Computed properties of Au9Zn2Cu (Cmmm)

This crystal was derived from Au3Cu (Pmmm) by replacing 66.7% of the Cu by Ag in an ordered pattern, then replacing Ag by Zn.

Our DFT code relaxed the cell in r2SCAN, with our DFT code's soft PAW datasets, plane waves to 500 eV, Gaussian smearing of 0.1 eV. That geometry also served for the hybrid HSE06 (our DFT code). A copy was also relaxed with PBEsol (our DFT code) and the machine-learned potential SevenNet-l3i5.

Computing times, on virtual CPUs of a shared AMD EPYC server
Method | k-points | One run
r2SCAN (our DFT code) | 9×9×4 | 1.8 min on 2 CPUs
r2SCAN (VASP) | 9×9×4 | not given
PBEsol (our DFT code) | 9×9×4 | 1.9 min on 1 CPU
r2SCAN+rVV10 (our DFT code) | 9×9×4 | 66 s on 2 CPUs
HSE06 (our DFT code) | 9×9×4 | 85 s on 16 CPUs
SevenNet-l3i5 | n/a | under 1 s on 1 CPU
One run is the wall time to compute the 12-atom cell from scratch, at fixed geometry with those k-points, plus any analysis of its bands, orbitals and charges, which differs between methods.

HSE06 tends to make a metal's bands too wide and its moments too large, so a GGA is often nearer to measurement. The density of states is a broadened average over interpolated bands, and can be 20% or more from the value at the Fermi level itself.

Property | r2SCAN | HSE06 | PBEsol | SevenNet-l3i5
Formation energy (eV/atom) | −0.102 | n/a | −0.101 | −0.103
Volume per atom (Å³) | 16.41 | n/a | 15.98 | 16.94
Bulk modulus (GPa) | n/a | n/a | 162 | n/a
Density of states within 0.4 eV of E_F (states/eV per atom) | 0.28 | 0.24 | 0.30 | n/a
Highest phonon at Γ (cm⁻¹) | n/a | n/a | 188 | 166

It has no band gap in r2SCAN. It has none in HSE06 either.

At 0 K, PBEsol finds no imaginary vibration at the zone centre.

The crystal is orthorhombic (Cmmm). Its primitive cell in POSCAR format:
Au9Zn2Cu
1.0
2.9103 2.9103 0
-5.7833 2.8729 0
0 0 7.8168
Zn Cu Au
2 1 9
Direct
0.007 0.0139 0
0.3264 0.6527 0
0.6667 0.3333 0
0.9988 0.9975 0.5
0.3346 0.6691 0.5
0.6667 0.3333 0.5
0.4996 0.9992 0.2238
0.8337 0.6675 0.2238
0.1667 0.3333 0.2325
0.4996 0.9992 0.7762
0.8337 0.6675 0.7762
0.1667 0.3333 0.7675